Relaxed structures: Ca3Au

Films of Ca3Au were cut with (010) or (100) faces. Each has the bulk's composition, and bare surfaces. The in-plane lattice was held at the bulk's, and all atoms relaxed.

Ca3Au (Pnma), relaxed in PBE (SIESTA):
{"group": "Pnma", "cell": {"a": 8.025, "b": 9.778, "c": 6.652}, "sites": [["Au", "4c", 0.1209, 0.75, 0.444], ["Ca", "4c", 0.0313, 0.25, 0.1276], ["Ca", "8d", 0.1758, 0.0597, 0.6546]]}

The (010) surface of Ca3Au (Pnma), 9.7 Å film, relaxed in PBEsol (VASP):
16
Lattice="6.6684 0 0 0 7.7682 0 0 0 21.5001" pbc="T T F"
Ca 1.17 2.646 6.642
Ca 2.164 6.53 6.642
Ca 4.379 3.609 8.153
Ca 5.624 7.493 8.153
Au 2.917 0.994 8.465
Au 0.417 4.879 8.465
Ca 1.039 2.511 10.207
Ca 2.295 6.396 10.207
Ca 4.373 1.373 11.293
Ca 5.629 5.257 11.293
Au 6.251 2.89 13.036
Au 3.751 6.774 13.036
Ca 1.045 0.275 13.347
Ca 2.29 4.159 13.347
Ca 4.504 1.238 14.858
Ca 5.498 5.122 14.858

The (010) surface of Ca3Au (Pnma), 9.7 Å film, relaxed in PBE (SIESTA):
16
Lattice="6.6523 0 0 0 8.0245 0 0 0 21.5001" pbc="T T F"
Ca 1.121 2.673 6.593
Ca 2.205 6.686 6.593
Ca 4.268 3.76 8.24
Ca 5.711 7.772 8.24
Au 2.874 0.99 8.402
Au 0.452 5.002 8.402
Ca 1.001 2.584 10.202
Ca 2.326 6.596 10.202
Ca 4.327 1.428 11.298
Ca 5.652 5.441 11.298
Au 6.201 3.023 13.098
Au 3.778 7.035 13.098
Ca 0.942 0.253 13.26
Ca 2.384 4.265 13.26
Ca 4.447 1.339 14.907
Ca 5.531 5.351 14.907

The (100) surface of Ca3Au (Pnma), 7.8 Å film, relaxed in PBE (SIESTA):
16
Lattice="9.7778 0 0 0 6.6523 0 0 0 19.5849" pbc="T T F"
Ca 0 3.742 6.651
Ca 4.889 3.742 6.651
Ca 7.333 0.292 7.626
Ca 2.444 0.54 7.626
Au 2.444 3.613 8.571
Au 7.333 3.871 8.571
Ca 5.011 2.079 9.792
Ca 9.655 2.079 9.792
Ca 0.123 5.405 9.792
Ca 4.766 5.405 9.792
Au 7.333 0.287 11.014
Au 2.444 0.545 11.014
Ca 2.444 3.618 11.959
Ca 7.333 3.866 11.959
Ca 0 0.416 12.934
Ca 4.889 0.416 12.934
